Relaxed structures: ScInAl2O6

Hydrostatic pressure was applied to ScInAl2O6. The atoms and the lattice relaxed at each pressure.

ScInAl2O6 (P-3m1), relaxed in rMS-RPBEl (VASP):
{"group": "P-3m1", "cell": {"a": 3.272, "c": 11.811}, "sites": [["Al", "2d", "1/3", "2/3", 0.2549], ["In", "1a", 0, 0, 0], ["O", "2c", 0, 0, 0.2555], ["O", "2d", "1/3", "2/3", 0.0939], ["O", "2d", "1/3", "2/3", 0.4137], ["Sc", "1b", 0, 0, 0.5]]}

ScInAl2O6 (P-3m1), at 4 GPa, relaxed in HSE06 (VASP):
{"group": "P-3m1", "cell": {"a": 3.219, "c": 11.603}, "sites": [["Al", "2d", "1/3", "2/3", 0.2548], ["In", "1a", 0, 0, 0], ["O", "2c", 0, 0, 0.2552], ["O", "2d", "1/3", "2/3", 0.0937], ["O", "2d", "1/3", "2/3", 0.4138], ["Sc", "1b", 0, 0, 0.5]]}

ScInAl2O6 (P-3m1), at 4 GPa, relaxed in PBEsol (Quantum ESPRESSO):
{"group": "P-3m1", "cell": {"a": 3.217, "c": 11.605}, "sites": [["Al", "2d", "1/3", "2/3", 0.2554], ["In", "1a", 0, 0, 0], ["O", "2c", 0, 0, 0.256], ["O", "2d", "1/3", "2/3", 0.0938], ["O", "2d", "1/3", "2/3", 0.4148], ["Sc", "1b", 0, 0, 0.5]]}

ScInAl2O6 (P-3m1), at 4 GPa, relaxed in r2SCAN (VASP):
{"group": "P-3m1", "cell": {"a": 3.22, "c": 11.631}, "sites": [["Al", "2d", "1/3", "2/3", 0.255], ["In", "1a", 0, 0, 0], ["O", "2c", 0, 0, 0.2554], ["O", "2d", "1/3", "2/3", 0.0943], ["O", "2d", "1/3", "2/3", 0.4136], ["Sc", "1b", 0, 0, 0.5]]}

ScInAl2O6 (P-3m1), at 4 GPa, relaxed in rMS-RPBEl (VASP):
{"group": "P-3m1", "cell": {"a": 3.25, "c": 11.732}, "sites": [["Al", "2d", "1/3", "2/3", 0.2549], ["In", "1a", 0, 0, 0], ["O", "2c", 0, 0, 0.2554], ["O", "2d", "1/3", "2/3", 0.0941], ["O", "2d", "1/3", "2/3", 0.4136], ["Sc", "1b", 0, 0, 0.5]]}

ScInAl2O6 (P-3m1), at 8 GPa, relaxed in HSE06 (VASP):
{"group": "P-3m1", "cell": {"a": 3.2, "c": 11.537}, "sites": [["Al", "2d", "1/3", "2/3", 0.2548], ["In", "1a", 0, 0, 0], ["O", "2c", 0, 0, 0.2552], ["O", "2d", "1/3", "2/3", 0.0938], ["O", "2d", "1/3", "2/3", 0.4138], ["Sc", "1b", 0, 0, 0.5]]}

ScInAl2O6 (P-3m1), at 8 GPa, relaxed in PBEsol (Quantum ESPRESSO):
{"group": "P-3m1", "cell": {"a": 3.198, "c": 11.536}, "sites": [["Al", "2d", "1/3", "2/3", 0.2554], ["In", "1a", 0, 0, 0], ["O", "2c", 0, 0, 0.256], ["O", "2d", "1/3", "2/3", 0.0939], ["O", "2d", "1/3", "2/3", 0.4148], ["Sc", "1b", 0, 0, 0.5]]}

ScInAl2O6 (P-3m1), at 8 GPa, relaxed in r2SCAN (VASP):
{"group": "P-3m1", "cell": {"a": 3.202, "c": 11.565}, "sites": [["Al", "2d", "1/3", "2/3", 0.255], ["In", "1a", 0, 0, 0], ["O", "2c", 0, 0, 0.2554], ["O", "2d", "1/3", "2/3", 0.0945], ["O", "2d", "1/3", "2/3", 0.4135], ["Sc", "1b", 0, 0, 0.5]]}

ScInAl2O6 (P-3m1), at 8 GPa, relaxed in rMS-RPBEl (VASP):
{"group": "P-3m1", "cell": {"a": 3.229, "c": 11.661}, "sites": [["Al", "2d", "1/3", "2/3", 0.2549], ["In", "1a", 0, 0, 0], ["O", "2c", 0, 0, 0.2554], ["O", "2d", "1/3", "2/3", 0.0943], ["O", "2d", "1/3", "2/3", 0.4136], ["Sc", "1b", 0, 0, 0.5]]}

ScInAl2O6 (P-3m1), at 12 GPa, relaxed in HSE06 (VASP):
{"group": "P-3m1", "cell": {"a": 3.184, "c": 11.476}, "sites": [["Al", "2d", "1/3", "2/3", 0.2548], ["In", "1a", 0, 0, 0], ["O", "2c", 0, 0, 0.2552], ["O", "2d", "1/3", "2/3", 0.094], ["O", "2d", "1/3", "2/3", 0.4138], ["Sc", "1b", 0, 0, 0.5]]}

ScInAl2O6 (P-3m1), at 12 GPa, relaxed in PBEsol (Quantum ESPRESSO):
{"group": "P-3m1", "cell": {"a": 3.181, "c": 11.471}, "sites": [["Al", "2d", "1/3", "2/3", 0.2555], ["In", "1a", 0, 0, 0], ["O", "2c", 0, 0, 0.256], ["O", "2d", "1/3", "2/3", 0.094], ["O", "2d", "1/3", "2/3", 0.4148], ["Sc", "1b", 0, 0, 0.5]]}

ScInAl2O6 (P-3m1), at 12 GPa, relaxed in r2SCAN (VASP):
{"group": "P-3m1", "cell": {"a": 3.185, "c": 11.504}, "sites": [["Al", "2d", "1/3", "2/3", 0.2551], ["In", "1a", 0, 0, 0], ["O", "2c", 0, 0, 0.2555], ["O", "2d", "1/3", "2/3", 0.0946], ["O", "2d", "1/3", "2/3", 0.4135], ["Sc", "1b", 0, 0, 0.5]]}

ScInAl2O6 (P-3m1), at 12 GPa, relaxed in rMS-RPBEl (VASP):
{"group": "P-3m1", "cell": {"a": 3.21, "c": 11.596}, "sites": [["Al", "2d", "1/3", "2/3", 0.255], ["In", "1a", 0, 0, 0], ["O", "2c", 0, 0, 0.2554], ["O", "2d", "1/3", "2/3", 0.0944], ["O", "2d", "1/3", "2/3", 0.4135], ["Sc", "1b", 0, 0, 0.5]]}
